Relaxed structures: VGe2Sb

Biaxial strain was applied to VGe2Sb in the (0001) plane. Positive strain is tensile. Indices refer to the conventional cell of the ordered crystal (R3m). The atoms and the rest of the lattice relaxed, so that the only stress is the imposed one.

VGe2Sb (R3m), -1.6% biaxial strain in the (0001) plane, relaxed in PBEsol (VASP):
{"group": "R3m", "cell": {"a": 3.574, "c": 20.377}, "sites": [["Ge", "3a", 0, 0, 0.1842], ["Ge", "3a", 0, 0, 0.5894], ["Sb", "3a", 0, 0, 0.0291], ["V", "3a", 0, 0, 0.4474]]}

VGe2Sb (R3m), -0.8% biaxial strain in the (0001) plane, relaxed in PBEsol (VASP):
{"group": "R3m", "cell": {"a": 3.603, "c": 20.229}, "sites": [["Ge", "3a", 0, 0, 0.184], ["Ge", "3a", 0, 0, 0.5889], ["Sb", "3a", 0, 0, 0.0293], ["V", "3a", 0, 0, 0.4477]]}

VGe2Sb (R3m), +0.8% biaxial strain in the (0001) plane, relaxed in PBEsol (VASP):
{"group": "R3m", "cell": {"a": 3.661, "c": 19.985}, "sites": [["Ge", "3a", 0, 0, 0.1838], ["Ge", "3a", 0, 0, 0.5883], ["Sb", "3a", 0, 0, 0.0298], ["V", "3a", 0, 0, 0.4481]]}

VGe2Sb (R3m), +1.6% biaxial strain in the (0001) plane, relaxed in PBEsol (VASP):
{"group": "R3m", "cell": {"a": 3.69, "c": 19.875}, "sites": [["Ge", "3a", 0, 0, 0.4121], ["Ge", "3a", 0, 0, 0.8163], ["Sb", "3a", 0, 0, 0.9699], ["V", "3a", 0, 0, 0.5517]]}

VGe2Sb (R3m), +1.6% biaxial strain in the (0001) plane, other dimensions held, relaxed in PBEsol (VASP):
{"group": "R3m", "cell": {"a": 3.69, "c": 20.1}, "sites": [["Ge", "3a", 0, 0, 0.4125], ["Ge", "3a", 0, 0, 0.8165], ["Sb", "3a", 0, 0, 0.9691], ["V", "3a", 0, 0, 0.5519]]}
